Relaxed structures: Ta5Rh

Biaxial strain was applied to Ta5Rh in the (001) plane. Positive strain is tensile. The atoms and the rest of the lattice relaxed, so that the only stress is the imposed one.

Ta5Rh (P4/mmm), relaxed in optB86b-vdW (VASP):
{"group": "P4/mmm", "cell": {"a": 3.261, "c": 9.713}, "sites": [["Rh", "1d", 0.5, 0.5, 0.5], ["Ta", "1a", 0, 0, 0], ["Ta", "2g", 0, 0, 0.3395], ["Ta", "2h", 0.5, 0.5, 0.1703]]}

Ta5Rh (P4/mmm), relaxed in SCAN+rVV10 (VASP):
{"group": "P4/mmm", "cell": {"a": 3.235, "c": 9.621}, "sites": [["Rh", "1d", 0.5, 0.5, 0.5], ["Ta", "1a", 0, 0, 0], ["Ta", "2g", 0, 0, 0.3392], ["Ta", "2h", 0.5, 0.5, 0.1701]]}

Ta5Rh (P4/mmm), relaxed in r2SCAN+SOC (our DFT code):
{"group": "P4/mmm", "cell": {"a": 3.253, "c": 9.776}, "sites": [["Rh", "1d", 0.5, 0.5, 0.5], ["Ta", "1a", 0, 0, 0], ["Ta", "2g", 0, 0, 0.3398], ["Ta", "2h", 0.5, 0.5, 0.1705]]}

Ta5Rh (P4/mmm), relaxed in HSE12 (our DFT code):
{"group": "P4/mmm", "cell": {"a": 3.242, "c": 9.839}, "sites": [["Rh", "1d", 0.5, 0.5, 0.5], ["Ta", "1a", 0, 0, 0], ["Ta", "2g", 0, 0, 0.3391], ["Ta", "2h", 0.5, 0.5, 0.1706]]}

Ta5Rh (P4/mmm), relaxed in WC (SIESTA):
{"group": "P4/mmm", "cell": {"a": 3.25, "c": 9.675}, "sites": [["Rh", "1d", 0.5, 0.5, 0.5], ["Ta", "1a", 0, 0, 0], ["Ta", "2g", 0, 0, 0.3392], ["Ta", "2h", 0.5, 0.5, 0.1702]]}

Ta5Rh (P4/mmm), -2% biaxial strain in the (001) plane, relaxed in r2SCAN (our DFT code):
{"group": "P4/mmm", "cell": {"a": 3.193, "c": 9.999}, "sites": [["Rh", "1d", 0.5, 0.5, 0.5], ["Ta", "1a", 0, 0, 0], ["Ta", "2g", 0, 0, 0.3399], ["Ta", "2h", 0.5, 0.5, 0.1706]]}

Ta5Rh (P4/mmm), -2% biaxial strain in the (001) plane, relaxed in PBEsol (our DFT code):
{"group": "P4/mmm", "cell": {"a": 3.179, "c": 9.894}, "sites": [["Rh", "1d", 0.5, 0.5, 0.5], ["Ta", "1a", 0, 0, 0], ["Ta", "2g", 0, 0, 0.3398], ["Ta", "2h", 0.5, 0.5, 0.1703]]}

Ta5Rh (P4/mmm), -2% biaxial strain in the (001) plane, relaxed in SCAN+rVV10 (VASP):
{"group": "P4/mmm", "cell": {"a": 3.17, "c": 9.846}, "sites": [["Rh", "1d", 0.5, 0.5, 0.5], ["Ta", "1a", 0, 0, 0], ["Ta", "2g", 0, 0, 0.3389], ["Ta", "2h", 0.5, 0.5, 0.1702]]}

Ta5Rh (P4/mmm), -2% biaxial strain in the (001) plane, relaxed in r2SCAN+SOC (our DFT code):
{"group": "P4/mmm", "cell": {"a": 3.188, "c": 10.018}, "sites": [["Rh", "1d", 0.5, 0.5, 0.5], ["Ta", "1a", 0, 0, 0], ["Ta", "2g", 0, 0, 0.3402], ["Ta", "2h", 0.5, 0.5, 0.1706]]}

Ta5Rh (P4/mmm), -2% biaxial strain in the (001) plane, relaxed in HSE06 (our DFT code):
{"group": "P4/mmm", "cell": {"a": 3.184, "c": 10.059}, "sites": [["Rh", "1d", 0.5, 0.5, 0.5], ["Ta", "1a", 0, 0, 0], ["Ta", "2g", 0, 0, 0.3402], ["Ta", "2h", 0.5, 0.5, 0.1708]]}

Ta5Rh (P4/mmm), -2% biaxial strain in the (001) plane, relaxed in HSE12 (our DFT code):
{"group": "P4/mmm", "cell": {"a": 3.177, "c": 10.101}, "sites": [["Rh", "1d", 0.5, 0.5, 0.5], ["Ta", "1a", 0, 0, 0], ["Ta", "2g", 0, 0, 0.3406], ["Ta", "2h", 0.5, 0.5, 0.1709]]}

Ta5Rh (P4/mmm), -1% biaxial strain in the (001) plane, relaxed in r2SCAN (our DFT code):
{"group": "P4/mmm", "cell": {"a": 3.225, "c": 9.873}, "sites": [["Rh", "1d", 0.5, 0.5, 0.5], ["Ta", "1a", 0, 0, 0], ["Ta", "2g", 0, 0, 0.3397], ["Ta", "2h", 0.5, 0.5, 0.1706]]}

Ta5Rh (P4/mmm), -1% biaxial strain in the (001) plane, relaxed in PBEsol (our DFT code):
{"group": "P4/mmm", "cell": {"a": 3.211, "c": 9.773}, "sites": [["Rh", "1d", 0.5, 0.5, 0.5], ["Ta", "1a", 0, 0, 0], ["Ta", "2g", 0, 0, 0.3397], ["Ta", "2h", 0.5, 0.5, 0.1702]]}

Ta5Rh (P4/mmm), -1% biaxial strain in the (001) plane, relaxed in SCAN+rVV10 (VASP):
{"group": "P4/mmm", "cell": {"a": 3.202, "c": 9.728}, "sites": [["Rh", "1d", 0.5, 0.5, 0.5], ["Ta", "1a", 0, 0, 0], ["Ta", "2g", 0, 0, 0.3392], ["Ta", "2h", 0.5, 0.5, 0.1702]]}

Ta5Rh (P4/mmm), -1% biaxial strain in the (001) plane, relaxed in r2SCAN+SOC (our DFT code):
{"group": "P4/mmm", "cell": {"a": 3.221, "c": 9.893}, "sites": [["Rh", "1d", 0.5, 0.5, 0.5], ["Ta", "1a", 0, 0, 0], ["Ta", "2g", 0, 0, 0.34], ["Ta", "2h", 0.5, 0.5, 0.1706]]}

Ta5Rh (P4/mmm), -1% biaxial strain in the (001) plane, relaxed in HSE06 (our DFT code):
{"group": "P4/mmm", "cell": {"a": 3.216, "c": 9.925}, "sites": [["Rh", "1d", 0.5, 0.5, 0.5], ["Ta", "1a", 0, 0, 0], ["Ta", "2g", 0, 0, 0.3396], ["Ta", "2h", 0.5, 0.5, 0.1707]]}

Ta5Rh (P4/mmm), -1% biaxial strain in the (001) plane, relaxed in HSE12 (our DFT code):
{"group": "P4/mmm", "cell": {"a": 3.209, "c": 9.967}, "sites": [["Rh", "1d", 0.5, 0.5, 0.5], ["Ta", "1a", 0, 0, 0], ["Ta", "2g", 0, 0, 0.34], ["Ta", "2h", 0.5, 0.5, 0.1708]]}

Ta5Rh (P4/mmm), +1% biaxial strain in the (001) plane, relaxed in r2SCAN (our DFT code):
{"group": "P4/mmm", "cell": {"a": 3.29, "c": 9.649}, "sites": [["Rh", "1d", 0.5, 0.5, 0.5], ["Ta", "1a", 0, 0, 0], ["Ta", "2g", 0, 0, 0.3394], ["Ta", "2h", 0.5, 0.5, 0.1701]]}

Ta5Rh (P4/mmm), +1% biaxial strain in the (001) plane, relaxed in PBEsol (our DFT code):
{"group": "P4/mmm", "cell": {"a": 3.276, "c": 9.553}, "sites": [["Rh", "1d", 0.5, 0.5, 0.5], ["Ta", "1a", 0, 0, 0], ["Ta", "2g", 0, 0, 0.3395], ["Ta", "2h", 0.5, 0.5, 0.1702]]}

Ta5Rh (P4/mmm), +1% biaxial strain in the (001) plane, relaxed in SCAN+rVV10 (VASP):
{"group": "P4/mmm", "cell": {"a": 3.267, "c": 9.524}, "sites": [["Rh", "1d", 0.5, 0.5, 0.5], ["Ta", "1a", 0, 0, 0], ["Ta", "2g", 0, 0, 0.3391], ["Ta", "2h", 0.5, 0.5, 0.1701]]}

Ta5Rh (P4/mmm), +1% biaxial strain in the (001) plane, relaxed in r2SCAN+SOC (our DFT code):
{"group": "P4/mmm", "cell": {"a": 3.286, "c": 9.662}, "sites": [["Rh", "1d", 0.5, 0.5, 0.5], ["Ta", "1a", 0, 0, 0], ["Ta", "2g", 0, 0, 0.3395], ["Ta", "2h", 0.5, 0.5, 0.1702]]}

Ta5Rh (P4/mmm), +1% biaxial strain in the (001) plane, relaxed in HSE06 (our DFT code):
{"group": "P4/mmm", "cell": {"a": 3.281, "c": 9.692}, "sites": [["Rh", "1d", 0.5, 0.5, 0.5], ["Ta", "1a", 0, 0, 0], ["Ta", "2g", 0, 0, 0.339], ["Ta", "2h", 0.5, 0.5, 0.1705]]}

Ta5Rh (P4/mmm), +1% biaxial strain in the (001) plane, relaxed in HSE12 (our DFT code):
{"group": "P4/mmm", "cell": {"a": 3.274, "c": 9.726}, "sites": [["Rh", "1d", 0.5, 0.5, 0.5], ["Ta", "1a", 0, 0, 0], ["Ta", "2g", 0, 0, 0.3389], ["Ta", "2h", 0.5, 0.5, 0.1704]]}

Ta5Rh (P4/mmm), +2% biaxial strain in the (001) plane, relaxed in r2SCAN (our DFT code):
{"group": "P4/mmm", "cell": {"a": 3.323, "c": 9.543}, "sites": [["Rh", "1d", 0.5, 0.5, 0.5], ["Ta", "1a", 0, 0, 0], ["Ta", "2g", 0, 0, 0.3392], ["Ta", "2h", 0.5, 0.5, 0.17]]}

Ta5Rh (P4/mmm), +2% biaxial strain in the (001) plane, relaxed in PBEsol (our DFT code):
{"group": "P4/mmm", "cell": {"a": 3.309, "c": 9.451}, "sites": [["Rh", "1d", 0.5, 0.5, 0.5], ["Ta", "1a", 0, 0, 0], ["Ta", "2g", 0, 0, 0.3395], ["Ta", "2h", 0.5, 0.5, 0.1701]]}

Ta5Rh (P4/mmm), +2% biaxial strain in the (001) plane, relaxed in optB86b-vdW (VASP):
{"group": "P4/mmm", "cell": {"a": 3.326, "c": 9.5}, "sites": [["Rh", "1d", 0.5, 0.5, 0.5], ["Ta", "1a", 0, 0, 0], ["Ta", "2g", 0, 0, 0.3393], ["Ta", "2h", 0.5, 0.5, 0.1702]]}

Ta5Rh (P4/mmm), +2% biaxial strain in the (001) plane, relaxed in SCAN+rVV10 (VASP):
{"group": "P4/mmm", "cell": {"a": 3.299, "c": 9.429}, "sites": [["Rh", "1d", 0.5, 0.5, 0.5], ["Ta", "1a", 0, 0, 0], ["Ta", "2g", 0, 0, 0.3392], ["Ta", "2h", 0.5, 0.5, 0.17]]}

Ta5Rh (P4/mmm), +2% biaxial strain in the (001) plane, relaxed in r2SCAN+SOC (our DFT code):
{"group": "P4/mmm", "cell": {"a": 3.318, "c": 9.551}, "sites": [["Rh", "1d", 0.5, 0.5, 0.5], ["Ta", "1a", 0, 0, 0], ["Ta", "2g", 0, 0, 0.3392], ["Ta", "2h", 0.5, 0.5, 0.1699]]}

Ta5Rh (P4/mmm), +2% biaxial strain in the (001) plane, relaxed in HSE06 (our DFT code):
{"group": "P4/mmm", "cell": {"a": 3.314, "c": 9.602}, "sites": [["Rh", "1d", 0.5, 0.5, 0.5], ["Ta", "1a", 0, 0, 0], ["Ta", "2g", 0, 0, 0.3389], ["Ta", "2h", 0.5, 0.5, 0.1704]]}

Ta5Rh (P4/mmm), +2% biaxial strain in the (001) plane, relaxed in HSE12 (our DFT code):
{"group": "P4/mmm", "cell": {"a": 3.307, "c": 9.63}, "sites": [["Rh", "1d", 0.5, 0.5, 0.5], ["Ta", "1a", 0, 0, 0], ["Ta", "2g", 0, 0, 0.3387], ["Ta", "2h", 0.5, 0.5, 0.1703]]}

Ta5Rh (P4/mmm), +2% biaxial strain in the (001) plane, relaxed in WC (SIESTA):
{"group": "P4/mmm", "cell": {"a": 3.314, "c": 9.467}, "sites": [["Rh", "1d", 0.5, 0.5, 0.5], ["Ta", "1a", 0, 0, 0], ["Ta", "2g", 0, 0, 0.3392], ["Ta", "2h", 0.5, 0.5, 0.1702]]}

Ta5Rh (P4/mmm), +2% biaxial strain in the (001) plane, other dimensions held, relaxed in r2SCAN (our DFT code):
{"group": "P4/mmm", "cell": {"a": 3.323, "c": 9.754}, "sites": [["Rh", "1d", 0.5, 0.5, 0.5], ["Ta", "1a", 0, 0, 0], ["Ta", "2g", 0, 0, 0.3393], ["Ta", "2h", 0.5, 0.5, 0.1702]]}

Ta5Rh (P4/mmm), +2% biaxial strain in the (001) plane, other dimensions held, relaxed in PBEsol (our DFT code):
{"group": "P4/mmm", "cell": {"a": 3.309, "c": 9.658}, "sites": [["Rh", "1d", 0.5, 0.5, 0.5], ["Ta", "1a", 0, 0, 0], ["Ta", "2g", 0, 0, 0.3395], ["Ta", "2h", 0.5, 0.5, 0.1702]]}

Ta5Rh (P4/mmm), +2% biaxial strain in the (001) plane, other dimensions held, relaxed in SCAN+rVV10 (VASP):
{"group": "P4/mmm", "cell": {"a": 3.299, "c": 9.621}, "sites": [["Rh", "1d", 0.5, 0.5, 0.5], ["Ta", "1a", 0, 0, 0], ["Ta", "2g", 0, 0, 0.3392], ["Ta", "2h", 0.5, 0.5, 0.1702]]}

Ta5Rh (P4/mmm), +2% biaxial strain in the (001) plane, other dimensions held, relaxed in r2SCAN+SOC (our DFT code):
{"group": "P4/mmm", "cell": {"a": 3.318, "c": 9.779}, "sites": [["Rh", "1d", 0.5, 0.5, 0.5], ["Ta", "1a", 0, 0, 0], ["Ta", "2g", 0, 0, 0.3394], ["Ta", "2h", 0.5, 0.5, 0.1704]]}

Ta5Rh (P4/mmm), +2% biaxial strain in the (001) plane, other dimensions held, relaxed in HSE06 (our DFT code):
{"group": "P4/mmm", "cell": {"a": 3.314, "c": 9.806}, "sites": [["Rh", "1d", 0.5, 0.5, 0.5], ["Ta", "1a", 0, 0, 0], ["Ta", "2g", 0, 0, 0.3388], ["Ta", "2h", 0.5, 0.5, 0.1704]]}

Ta5Rh (P4/mmm), +2% biaxial strain in the (001) plane, other dimensions held, relaxed in HSE12 (our DFT code):
{"group": "P4/mmm", "cell": {"a": 3.307, "c": 9.838}, "sites": [["Rh", "1d", 0.5, 0.5, 0.5], ["Ta", "1a", 0, 0, 0], ["Ta", "2g", 0, 0, 0.3387], ["Ta", "2h", 0.5, 0.5, 0.1703]]}
